Relaxed structures: Mg3Y2In3

In Mg3Y2In3, every Mg atom was replaced by Ag or Cd. Each began in the structure of Mg3Y2In3, and the atoms and the lattice relaxed within its symmetry.

Cd3Y2In3 (P-6m2), held on the lattice of Mg3Y2In3, relaxed in PBEsol (Quantum ESPRESSO):
{"group": "P-6m2", "cell": {"a": 5.137, "c": 9.192}, "sites": [["Cd", "1e", "2/3", "1/3", 0], ["Cd", "2g", 0, 0, 0.3353], ["In", "1f", "2/3", "1/3", 0.5], ["In", "2h", "1/3", "2/3", 0.1671], ["Y", "1a", 0, 0, 0], ["Y", "1d", "1/3", "2/3", 0.5]]}
